Relaxed structures: Sc8GeAs5

One point defect at a time was put into Sc8GeAs5: Sc vacancy (site 2 of 2); As vacancy (site 2 of 2). The perfect cell has 28 atoms. Its lattice was held, and the atoms relaxed.

A neutral Sc vacancy (site 2 of 2) in Sc8GeAs5 (I-4), 28-atom cell, relaxed in r2SCAN:
27
Lattice="0 0 -8.16 0 8.1768 0 8.1768 0 0" pbc="T T T"
Sc 0.574 2.621 -7.704
Sc 7.621 5.587 -7.698
As 6.158 3.139 -7.057
As 2.048 5.126 -7.126
Sc 3.566 2.571 -6.606
Sc 4.65 5.549 -6.554
As 4.006 8.148 -6.047
Sc 6.596 0.568 -5.913
Sc 1.406 7.641 -5.7
As 1.02 2.068 -5.1
As 7.134 6.159 -5.088
Sc 6.685 3.498 -4.475
Sc 1.48 4.663 -4.531
Ge 4.073 4.082 -4.063
Sc 3.512 1.477 -3.626
Sc 4.648 6.683 -3.601
As 6.139 0.974 -3.159
As 2.036 7.182 -3.039
Sc 0.544 1.482 -2.5
Sc 7.589 6.735 -2.463
As 8.149 4.098 -2.018
Sc 2.641 4.702 -1.576
Sc 5.556 3.269 -1.494
As 2.995 2.123 -1.039
As 5.158 6.042 -1.017
Sc 2.862 7.709 -0.45
Ge 0.076 0.003 -0.064

A neutral Sc vacancy (site 2 of 2) in Sc8GeAs5 (I-4), 28-atom cell, relaxed in PBEsol:
27
Lattice="0 0 -8.0781 0 8.088 0 8.088 0 0" pbc="T T T"
Sc 0.572 2.613 -7.635
Sc 7.535 5.515 -7.627
As 2.031 5.083 -7.056
As 6.087 3.108 -6.983
Sc 3.515 2.55 -6.534
Sc 4.61 5.489 -6.482
As 3.963 8.062 -5.983
Sc 6.532 0.568 -5.845
Sc 1.386 7.548 -5.641
As 1.004 2.044 -5.056
As 7.052 6.09 -5.042
Sc 1.453 4.618 -4.483
Sc 6.626 3.454 -4.422
Ge 4.03 4.034 -4.016
Sc 3.461 1.446 -3.593
Sc 4.605 6.619 -3.568
As 6.066 0.954 -3.11
As 2.016 7.103 -3.008
Sc 0.542 1.463 -2.48
Sc 7.512 6.65 -2.453
As 8.062 4.051 -1.996
Sc 2.614 4.663 -1.563
Sc 5.496 3.224 -1.479
As 2.954 2.1 -1.027
As 5.118 5.988 -1.006
Sc 2.841 7.616 -0.443
Ge 0.058 0.009 -0.076

A neutral As vacancy (site 2 of 2) in Sc8GeAs5 (I-4), 28-atom cell, relaxed in r2SCAN:
27
Lattice="0 0 -8.16 0 8.1768 0 8.1768 0 0" pbc="T T T"
Sc 0.538 2.502 -7.742
Sc 7.643 5.497 -7.696
As 6.131 3.037 -7.147
Sc 4.64 5.507 -6.571
Sc 3.549 2.536 -6.534
As 4.068 8.115 -6.137
Sc 6.675 0.539 -5.669
Sc 1.438 7.705 -5.654
As 1.037 2.113 -5.121
As 7.233 6.116 -5.12
Sc 6.706 3.516 -4.556
Sc 1.494 4.709 -4.548
Ge 4.078 4.101 -4.119
Sc 3.522 1.493 -3.588
Sc 4.628 6.703 -3.617
As 6.128 1.019 -3.072
As 2.039 7.192 -3.066
Sc 0.55 1.483 -2.532
Sc 7.634 6.707 -2.491
As 0.008 4.094 -1.982
Sc 5.542 3.536 -1.579
Sc 2.588 4.712 -1.532
As 3.051 2.117 -0.996
As 5.043 6.127 -0.995
Sc 5.608 0.551 -0.466
Sc 2.658 7.715 -0.49
Ge 0.026 8.097 0

A neutral As vacancy (site 2 of 2) in Sc8GeAs5 (I-4), 28-atom cell, relaxed in PBEsol:
27
Lattice="0 0 -8.0781 0 8.088 0 8.088 0 0" pbc="T T T"
Sc 0.54 2.49 -7.675
Sc 7.543 5.428 -7.623
As 6.064 3.004 -7.073
Sc 3.501 2.514 -6.462
Sc 4.608 5.445 -6.501
As 4.022 8.026 -6.074
Sc 6.605 0.546 -5.616
Sc 1.415 7.61 -5.602
As 1.026 2.089 -5.073
As 7.138 6.055 -5.066
Sc 6.647 3.472 -4.501
Sc 1.467 4.663 -4.485
Ge 4.035 4.053 -4.07
Sc 3.475 1.462 -3.562
Sc 4.59 6.64 -3.59
As 6.062 1.011 -3.038
As 2.016 7.11 -3.033
Sc 0.556 1.463 -2.502
Sc 7.537 6.635 -2.459
As 0.007 4.047 -1.974
Sc 5.48 3.489 -1.569
Sc 2.564 4.669 -1.535
As 3.019 2.094 -0.987
As 5.004 6.061 -0.988
Sc 5.532 0.557 -0.453
Sc 2.641 7.619 -0.475
Ge 0.026 8.01 0
